Relaxed structures: HfSnS4

Films of HfSnS4 with (110) faces were cut to different thicknesses. Each has the bulk's composition, and bare surfaces. Indices refer to the conventional cell of the ordered crystal (Imma). On the cubic axes of the simpler crystal in which Sn and Hf aren't told apart, (110) is of the type {100}. The in-plane lattice was held at the bulk's, and all atoms relaxed.

The (110) surface of HfSnS4 (Imma), 10.2 Å film, relaxed in PBEsol (VASP):
24
Lattice="7.3022 0.0002 0 -0.1089 7.3014 0 0 0 20.7591" pbc="T T F"
S 5.854 2.096 6.09
S 2.006 1.478 6.485
S 1.588 5.496 6.456
S 5.389 5.743 6.558
Hf 7.219 0.149 6.743
Sn 0.472 3.307 6.844
Hf 5.311 5.53 8.961
S 3.684 0.133 9.111
S 7.226 0.106 9.142
Sn 1.771 5.659 9.105
S -0.036 3.838 9.218
S 3.581 3.782 9.18
S 5.432 1.977 11.541
S 1.862 2.072 11.617
S 1.782 5.614 11.648
S 5.433 5.662 11.58
Sn 3.639 0.143 11.654
Hf 3.711 3.906 11.798
Sn 5.971 1.477 13.915
Hf 1.819 2.079 14.016
S 3.5 3.825 14.201
S 3.799 0.328 14.303
S 0.412 7.271 14.274
S 7.154 3.415 14.669
